Relaxed structures: AuCo4In3

Hydrostatic pressure was applied to AuCo4In3. The atoms and the lattice relaxed at each pressure.

AuCo4In3 (P-6m2), at 2.5 GPa, spin-polarized, relaxed in PBEsol:
{"group": "P-6m2", "cell": {"a": 2.861, "c": 17.889}, "sites": [["Au", "1f", "2/3", "1/3", 0.5], ["Co", "2g", 0, 0, 0.3813], ["Co", "2h", "1/3", "2/3", 0.2876], ["In", "1e", "2/3", "1/3", 0], ["In", "2g", 0, 0, 0.1658]]}

AuCo4In3 (P-6m2), at 5 GPa, spin-polarized, relaxed in PBEsol:
{"group": "P-6m2", "cell": {"a": 2.842, "c": 17.762}, "sites": [["Au", "1f", "2/3", "1/3", 0.5], ["Co", "2g", 0, 0, 0.3809], ["Co", "2h", "1/3", "2/3", 0.2862], ["In", "1e", "2/3", "1/3", 0], ["In", "2g", 0, 0, 0.1644]]}

AuCo4In3 (P-6m2), at 7.5 GPa, spin-polarized, relaxed in PBEsol:
{"group": "P-6m2", "cell": {"a": 2.824, "c": 17.651}, "sites": [["Au", "1f", "2/3", "1/3", 0.5], ["Co", "2g", 0, 0, 0.3805], ["Co", "2h", "1/3", "2/3", 0.2851], ["In", "1e", "2/3", "1/3", 0], ["In", "2g", 0, 0, 0.1633]]}
